Crystal record: UCoSb2 (P4/nmm)

This crystal was modelled from URuSb2 (P4/nmm) by replacing Ru by Co.

The geometry is from PBEsol (our DFT code, 420 eV cutoff) under symmetry constraints. Values from the hybrid HSE06 (our DFT code) follow a separate relaxation.

Computing times, on virtual CPUs of a shared AMD EPYC server
Method | k-points | One run
PBEsol (our DFT code) | 9×9×4 | 1.8 min on 2 CPUs
MS0 (VASP) | 9×9×4 | not given
HSE06 (our DFT code) | 7×7×3 | 3.9 min on 16 CPUs
One run is the wall time to compute the 8-atom cell from scratch, at fixed geometry with those k-points, plus any analysis of its bands, orbitals and charges, which differs between methods.

In compounds of U, Np and Pu the orbital moment opposes the spin and is usually the larger, so a spin moment doesn't compare with a measured moment. Several 5f metals to which DFT gives moments, such as δ-Pu and UAl2, really have no magnetic order. Spin-orbit coupling is strong in a 5f shell, and a method leaves it out unless its name or settings say otherwise. PBEsol: Without a Hubbard U, the 5f levels lie too near the Fermi level, and PBEsol's volumes for magnetic 5f compounds are typically 4 to 5% below the measured ones. HSE06: A partly filled 5f shell can settle in one of several states, which need not be the lowest, nor the same in every cell. HSE06 tends to make a metal's bands too wide and its moments too large, so a GGA is often nearer to measurement. Bulk UCoSb2 was computed with parallel spins. At its relaxed geometry under PBEsol, the lower of two antiparallel starts ends about 50 meV per magnetic atom lower, so the moment, gap and stability given are not the ground state's.

{"space_group": "P4/nmm (No. 129, origin choice 1)", "abc_angstrom": [4.278, 4.278, 8.853], "angles": [90, 90, 90], "sites": [["Co", "2b", 0, 0, 0.5], ["Sb", "2a", 0, 0, 0], ["Sb", "2c", 0, 0.5, 0.3362], ["U", "2c", 0.5, 0, 0.2752]]}

Formation energy (eV/atom): PBEsol gives −0.239
Spin moment per atom (μB): PBEsol gives 0.52, HSE06 gives 0.80
Volume per atom (Å³): PBEsol gives 20.25
Bulk modulus (GPa): PBEsol gives 105

It has no band gap in PBEsol, and the states at the Fermi level are mainly U f. It has none in HSE06 either. r2SCAN in our DFT code has no result, as its electronic state failed the program's own checks. The hybrid HSE06 in the program VASP has no result, as it failed a test of convergence.

At 0 K, PBEsol finds no imaginary vibration at the zone centre, though the machine-learned potential PET-OMat-S finds a vibration that is very soft or unstable.